Relaxed structures: MnS2

One point defect at a time was put into a sheet of MnS2: S vacancy; Mn vacancy. The perfect cell has 36 atoms. Its lattice was held, and the atoms relaxed.

A neutral S vacancy in a sheet of MnS2, 36-atom cell, spin-polarized, relaxed in r2SCAN:
35
Lattice="0 11.656 0 -10.0943 -5.828 0 0 0 15.66" pbc="T T F"
S -10.063 -1.951 6.52
S -6.761 -1.951 6.52
S -3.389 -1.956 6.491
S -1.659 0.949 6.52
S -8.412 0.999 6.491
S -5.047 0.971 6.497
S -6.722 3.917 6.52
S -3.341 3.872 6.491
S -5.07 6.777 6.52
S -1.682 6.799 6.497
S -0.008 9.745 6.52
Mn -5.069 -2.927 7.813
Mn -10.086 0.029 7.81
Mn -6.738 0.029 7.81
Mn -3.385 -0.022 7.81
Mn -8.412 2.939 7.813
Mn -5.018 2.907 7.81
Mn -1.661 2.901 7.813
Mn -3.344 5.806 7.81
Mn -1.712 8.735 7.81
Mn -8.412 -2.761 7.938
Mn -0.133 -0.077 7.938
Mn -6.597 5.751 7.938
S -10.067 -3.901 9.106
S -6.757 -3.901 9.106
S -5.066 -0.972 9.114
S -3.355 1.926 9.114
S -6.72 1.959 9.114
S -8.412 4.888 9.106
S -1.663 4.856 9.114
S -3.375 7.754 9.114
S -0.009 7.787 9.114
S -1.836 -1.06 9.228
S -8.412 -0.794 9.228
S -4.894 4.768 9.228

A neutral S vacancy in a sheet of MnS2, 36-atom cell, spin-polarized, relaxed in PBEsol:
35
Lattice="0 11.1753 0 -9.6781 -5.5876 0 0 0 15.66" pbc="T T F"
S -4.839 0.931 6.45
S -1.613 6.519 6.45
S -9.626 -1.887 6.493
S -6.504 -1.887 6.493
S -3.256 -1.88 6.459
S -1.566 0.899 6.493
S -8.065 0.966 6.459
S -3.196 3.708 6.459
S -6.447 3.782 6.493
S -4.886 6.486 6.493
S -0.005 9.37 6.493
Mn -4.862 -2.807 7.814
Mn -9.676 0.041 7.802
Mn -6.454 0.041 7.802
Mn -3.26 -0.022 7.802
Mn -8.065 2.82 7.814
Mn -4.803 2.775 7.802
Mn -1.59 2.781 7.814
Mn -3.192 5.566 7.802
Mn -1.649 8.363 7.802
Mn -8.065 -2.618 7.951
Mn -0.153 -0.088 7.951
Mn -6.299 5.5 7.951
S -9.651 -3.741 9.151
S -6.479 -3.741 9.151
S -1.706 -0.985 9.221
S -4.847 -0.935 9.154
S -8.065 -0.824 9.221
S -6.451 1.871 9.154
S -3.219 1.857 9.154
S -4.746 4.603 9.221
S -8.065 4.687 9.151
S -1.605 4.653 9.154
S -3.233 7.445 9.154
S -0.001 7.459 9.154

A neutral Mn vacancy in a sheet of MnS2, 36-atom cell, spin-polarized, relaxed in r2SCAN:
35
Lattice="0 11.656 0 -10.0943 -5.828 0 0 0 15.66" pbc="T T F"
S -8.349 -4.82 6.514
S -6.728 -1.952 6.526
S -3.354 -1.937 6.517
S -8.421 0.974 6.526
S -5.04 0.978 6.526
S -1.746 1.008 6.514
S -6.74 3.891 6.517
S -3.367 3.876 6.526
S 0 3.873 6.517
S -5.054 6.806 6.526
S -1.673 6.802 6.526
S 0 9.64 6.514
Mn -8.44 -2.962 7.83
Mn -5.047 -2.914 7.83
Mn -6.73 0 7.83
Mn -3.309 0 7.83
Mn -5.047 2.914 7.83
Mn -1.654 2.865 7.83
Mn -8.44 2.962 7.83
Mn -6.786 5.828 7.83
Mn -3.365 5.828 7.83
Mn 0 5.828 7.83
Mn -1.654 8.79 7.83
S -6.74 -3.891 9.143
S -8.421 -0.974 9.135
S -5.04 -0.978 9.135
S -1.746 -1.008 9.146
S -3.354 1.937 9.143
S -6.728 1.952 9.135
S 0 2.016 9.146
S -8.349 4.82 9.146
S -5.054 4.85 9.135
S -1.673 4.854 9.135
S -3.367 7.78 9.135
S 0 7.783 9.143

A neutral Mn vacancy in a sheet of MnS2, 36-atom cell, spin-polarized, relaxed in PBEsol:
35
Lattice="0 11.1753 0 -9.6781 -5.5876 0 0 0 15.66" pbc="T T F"
S -8.014 -4.627 6.479
S -6.458 -1.878 6.495
S -3.215 -1.856 6.488
S -8.076 0.944 6.495
S -4.822 0.934 6.495
S -1.664 0.961 6.479
S -6.463 3.731 6.488
S -3.22 3.709 6.495
S 0 3.712 6.488
S -4.856 6.522 6.495
S -1.602 6.532 6.495
S 0 9.253 6.479
Mn -8.108 -2.868 7.83
Mn -4.839 -2.794 7.83
Mn -6.452 0 7.83
Mn -3.14 0 7.83
Mn -1.57 2.72 7.83
Mn -4.839 2.794 7.83
Mn -8.108 2.868 7.83
Mn -6.538 5.588 7.83
Mn -3.226 5.588 7.83
Mn 0 5.588 7.83
Mn -1.57 8.456 7.83
S -6.463 -3.731 9.172
S -1.664 -0.961 9.181
S -8.076 -0.944 9.165
S -4.822 -0.934 9.165
S -6.458 1.878 9.165
S -3.215 1.856 9.172
S 0 1.922 9.181
S -8.014 4.627 9.181
S -1.602 4.643 9.165
S -4.856 4.654 9.165
S -3.22 7.466 9.165
S 0 7.463 9.172
